Relaxed structures: LaAg3Al2

In LaAg3Al2, every Ag atom was replaced by Cu, Rh or Cd. Each began in the structure of LaAg3Al2, and the atoms and the lattice relaxed within its symmetry.

LaAg3Al2 (P6/mmm), relaxed in GAM (VASP):
{"group": "P6/mmm", "cell": {"a": 5.693, "c": 4.48}, "sites": [["Ag", "3g", 0, 0.5, 0.5], ["Al", "2c", "1/3", "2/3", 0], ["La", "1a", 0, 0, 0]]}

LaAg3Al2 (P6/mmm), relaxed in LDA (Quantum ESPRESSO):
{"group": "P6/mmm", "cell": {"a": 5.632, "c": 4.172}, "sites": [["Ag", "3g", 0, 0.5, 0.5], ["Al", "2c", "1/3", "2/3", 0], ["La", "1a", 0, 0, 0]]}

LaAg3Al2 (P6/mmm), relaxed in r2SCAN+SOC (our DFT code):
{"group": "P6/mmm", "cell": {"a": 5.74, "c": 4.25}, "sites": [["Ag", "3g", 0, 0.5, 0.5], ["Al", "2c", "1/3", "2/3", 0], ["La", "1a", 0, 0, 0]]}

LaAg3Al2 (P6/mmm), relaxed in HSE12s+SOC (our DFT code):
{"group": "P6/mmm", "cell": {"a": 5.831, "c": 4.201}, "sites": [["Ag", "3g", 0, 0.5, 0.5], ["Al", "2c", "1/3", "2/3", 0], ["La", "1a", 0, 0, 0]]}

LaAg3Al2 (P6/mmm), relaxed in rev-vdW-DF2 (CP2K):
{"group": "P6/mmm", "cell": {"a": 5.797, "c": 4.26}, "sites": [["Ag", "3g", 0, 0.5, 0.5], ["Al", "2c", "1/3", "2/3", 0], ["La", "1a", 0, 0, 0]]}

LaCu3Al2 (P6/mmm), relaxed in GAM (VASP):
{"group": "P6/mmm", "cell": {"a": 5.387, "c": 4.135}, "sites": [["Al", "2c", "1/3", "2/3", 0], ["Cu", "3g", 0, 0.5, 0.5], ["La", "1a", 0, 0, 0]]}

LaCu3Al2 (P6/mmm), relaxed in LDA (Quantum ESPRESSO):
{"group": "P6/mmm", "cell": {"a": 5.298, "c": 3.922}, "sites": [["Al", "2c", "1/3", "2/3", 0], ["Cu", "3g", 0, 0.5, 0.5], ["La", "1a", 0, 0, 0]]}

LaCu3Al2 (P6/mmm), relaxed in r2SCAN+SOC (our DFT code):
{"group": "P6/mmm", "cell": {"a": 5.41, "c": 3.978}, "sites": [["Al", "2c", "1/3", "2/3", 0], ["Cu", "3g", 0, 0.5, 0.5], ["La", "1a", 0, 0, 0]]}

LaCu3Al2 (P6/mmm), relaxed in HSE12s+SOC (our DFT code):
{"group": "P6/mmm", "cell": {"a": 5.587, "c": 3.887}, "sites": [["Al", "2c", "1/3", "2/3", 0], ["Cu", "3g", 0, 0.5, 0.5], ["La", "1a", 0, 0, 0]]}

LaCu3Al2 (P6/mmm), relaxed in rev-vdW-DF2 (CP2K):
{"group": "P6/mmm", "cell": {"a": 5.488, "c": 3.975}, "sites": [["Al", "2c", "1/3", "2/3", 0], ["Cu", "3g", 0, 0.5, 0.5], ["La", "1a", 0, 0, 0]]}

LaRh3Al2 (P6/mmm), relaxed in PBEsol (our DFT code):
{"group": "P6/mmm", "cell": {"a": 5.611, "c": 3.764}, "sites": [["Al", "2c", "1/3", "2/3", 0], ["La", "1a", 0, 0, 0], ["Rh", "3g", 0, 0.5, 0.5]]}

LaRh3Al2 (P6/mmm), relaxed in GAM (VASP):
{"group": "P6/mmm", "cell": {"a": 5.669, "c": 3.841}, "sites": [["Al", "2c", "1/3", "2/3", 0], ["La", "1a", 0, 0, 0], ["Rh", "3g", 0, 0.5, 0.5]]}

LaRh3Al2 (P6/mmm), relaxed in LDA (Quantum ESPRESSO):
{"group": "P6/mmm", "cell": {"a": 5.572, "c": 3.731}, "sites": [["Al", "2c", "1/3", "2/3", 0], ["La", "1a", 0, 0, 0], ["Rh", "3g", 0, 0.5, 0.5]]}

LaRh3Al2 (P6/mmm), relaxed in r2SCAN+SOC (our DFT code):
{"group": "P6/mmm", "cell": {"a": 5.673, "c": 3.749}, "sites": [["Al", "2c", "1/3", "2/3", 0], ["La", "1a", 0, 0, 0], ["Rh", "3g", 0, 0.5, 0.5]]}

LaRh3Al2 (P6/mmm), relaxed in HSE06 (our DFT code):
{"group": "P6/mmm", "cell": {"a": 5.672, "c": 3.714}, "sites": [["Al", "2c", "1/3", "2/3", 0], ["La", "1a", 0, 0, 0], ["Rh", "3g", 0, 0.5, 0.5]]}

LaRh3Al2 (P6/mmm), relaxed in HSE12s+SOC (our DFT code):
{"group": "P6/mmm", "cell": {"a": 5.669, "c": 3.694}, "sites": [["Al", "2c", "1/3", "2/3", 0], ["La", "1a", 0, 0, 0], ["Rh", "3g", 0, 0.5, 0.5]]}

LaRh3Al2 (P6/mmm), relaxed in rev-vdW-DF2 (CP2K):
{"group": "P6/mmm", "cell": {"a": 5.691, "c": 3.781}, "sites": [["Al", "2c", "1/3", "2/3", 0], ["La", "1a", 0, 0, 0], ["Rh", "3g", 0, 0.5, 0.5]]}

LaCd3Al2 (P6/mmm), unstable to distortion according to a learned potential, relaxed in PBEsol (our DFT code):
{"group": "P6/mmm", "cell": {"a": 5.846, "c": 4.459}, "sites": [["Al", "2c", "1/3", "2/3", 0], ["Cd", "3g", 0, 0.5, 0.5], ["La", "1a", 0, 0, 0]]}

LaCd3Al2 (P6/mmm), unstable to distortion according to a learned potential, relaxed in GAM (VASP):
{"group": "P6/mmm", "cell": {"a": 5.873, "c": 4.619}, "sites": [["Al", "2c", "1/3", "2/3", 0], ["Cd", "3g", 0, 0.5, 0.5], ["La", "1a", 0, 0, 0]]}

LaCd3Al2 (P6/mmm), unstable to distortion according to a learned potential, relaxed in LDA (Quantum ESPRESSO):
{"group": "P6/mmm", "cell": {"a": 5.78, "c": 4.389}, "sites": [["Al", "2c", "1/3", "2/3", 0], ["Cd", "3g", 0, 0.5, 0.5], ["La", "1a", 0, 0, 0]]}

LaCd3Al2 (P6/mmm), unstable to distortion according to a learned potential, relaxed in r2SCAN+SOC (our DFT code):
{"group": "P6/mmm", "cell": {"a": 5.91, "c": 4.485}, "sites": [["Al", "2c", "1/3", "2/3", 0], ["Cd", "3g", 0, 0.5, 0.5], ["La", "1a", 0, 0, 0]]}

LaCd3Al2 (P6/mmm), unstable to distortion according to a learned potential, relaxed in HSE06 (our DFT code):
{"group": "P6/mmm", "cell": {"a": 5.95, "c": 4.493}, "sites": [["Al", "2c", "1/3", "2/3", 0], ["Cd", "3g", 0, 0.5, 0.5], ["La", "1a", 0, 0, 0]]}

LaCd3Al2 (P6/mmm), unstable to distortion according to a learned potential, relaxed in HSE12s+SOC (our DFT code):
{"group": "P6/mmm", "cell": {"a": 5.958, "c": 4.504}, "sites": [["Al", "2c", "1/3", "2/3", 0], ["Cd", "3g", 0, 0.5, 0.5], ["La", "1a", 0, 0, 0]]}

LaCd3Al2 (P6/mmm), unstable to distortion according to a learned potential, relaxed in rev-vdW-DF2 (CP2K):
{"group": "P6/mmm", "cell": {"a": 5.974, "c": 4.506}, "sites": [["Al", "2c", "1/3", "2/3", 0], ["Cd", "3g", 0, 0.5, 0.5], ["La", "1a", 0, 0, 0]]}

LaRh3Al2 (P6/mmm), held on the lattice of LaAg3Al2, relaxed in r2SCAN (our DFT code):
{"group": "P6/mmm", "cell": {"a": 5.742, "c": 4.252}, "sites": [["Al", "2c", "1/3", "2/3", 0], ["La", "1a", 0, 0, 0], ["Rh", "3g", 0, 0.5, 0.5]]}

LaRh3Al2 (P6/mmm), held on the lattice of LaAg3Al2, relaxed in PBEsol (our DFT code):
{"group": "P6/mmm", "cell": {"a": 5.682, "c": 4.225}, "sites": [["Al", "2c", "1/3", "2/3", 0], ["La", "1a", 0, 0, 0], ["Rh", "3g", 0, 0.5, 0.5]]}

LaRh3Al2 (P6/mmm), held on the lattice of LaAg3Al2, relaxed in GAM (VASP):
{"group": "P6/mmm", "cell": {"a": 5.693, "c": 4.48}, "sites": [["Al", "2c", "1/3", "2/3", 0], ["La", "1a", 0, 0, 0], ["Rh", "3g", 0, 0.5, 0.5]]}

LaRh3Al2 (P6/mmm), held on the lattice of LaAg3Al2, relaxed in LDA (Quantum ESPRESSO):
{"group": "P6/mmm", "cell": {"a": 5.632, "c": 4.172}, "sites": [["Al", "2c", "1/3", "2/3", 0], ["La", "1a", 0, 0, 0], ["Rh", "3g", 0, 0.5, 0.5]]}

LaRh3Al2 (P6/mmm), held on the lattice of LaAg3Al2, relaxed in r2SCAN+SOC (our DFT code):
{"group": "P6/mmm", "cell": {"a": 5.74, "c": 4.25}, "sites": [["Al", "2c", "1/3", "2/3", 0], ["La", "1a", 0, 0, 0], ["Rh", "3g", 0, 0.5, 0.5]]}

LaRh3Al2 (P6/mmm), held on the lattice of LaAg3Al2, relaxed in HSE06 (our DFT code):
{"group": "P6/mmm", "cell": {"a": 5.829, "c": 4.185}, "sites": [["Al", "2c", "1/3", "2/3", 0], ["La", "1a", 0, 0, 0], ["Rh", "3g", 0, 0.5, 0.5]]}

LaRh3Al2 (P6/mmm), held on the lattice of LaAg3Al2, relaxed in HSE12s+SOC (our DFT code):
{"group": "P6/mmm", "cell": {"a": 5.831, "c": 4.201}, "sites": [["Al", "2c", "1/3", "2/3", 0], ["La", "1a", 0, 0, 0], ["Rh", "3g", 0, 0.5, 0.5]]}

LaRh3Al2 (P6/mmm), held on the lattice of LaAg3Al2, relaxed in rev-vdW-DF2 (CP2K):
{"group": "P6/mmm", "cell": {"a": 5.797, "c": 4.26}, "sites": [["Al", "2c", "1/3", "2/3", 0], ["La", "1a", 0, 0, 0], ["Rh", "3g", 0, 0.5, 0.5]]}
